Relaxed structures: GeSi5N8

One point defect at a time was put into GeSi5N8: N vacancy (next to 1 Ge and 2 Si); N vacancy (next to 3 Si); Ge-on-Si antisite (site 2 of 2). The perfect cell has 28 atoms. Its lattice was held, and the atoms relaxed.

A neutral Ge-on-Si antisite (site 2 of 2) in GeSi5N8 (I-4), 28-atom cell, relaxed in PBE (VASP):
28
Lattice="-6.5359 0 0 0 -6.5359 0 0 0 6.5848" pbc="T T T"
N -5.151 -3.407 0.625
N -1.459 -3.055 0.632
Ge -4.056 -4.902 0.805
Si -2.497 -1.633 0.812
N -5.098 -6.387 1.073
N -1.515 -0.22 1.071
Si -0.027 -3.258 1.652
N -3.494 -1.79 2.233
N -3.002 -4.754 2.301
Si -1.609 -5.751 2.493
Si -4.915 -0.82 2.49
N -0.194 -4.705 2.66
N -6.335 -1.841 2.671
Ge -3.255 -3.259 3.324
N -4.703 -6.331 3.914
N -1.815 -0.227 3.914
Si -5.727 -4.901 4.103
Si -0.788 -1.635 4.103
N -4.755 -3.483 4.375
N -1.763 -3.035 4.369
Si -3.253 -0.01 4.908
N -0.198 -5.044 5.518
N -6.325 -1.477 5.505
Si -1.603 -4.052 5.762
Si -4.918 -2.447 5.767
N -2.996 -5.107 5.876
N -3.484 -1.427 5.944
Ge -0.033 -0.008 6.579
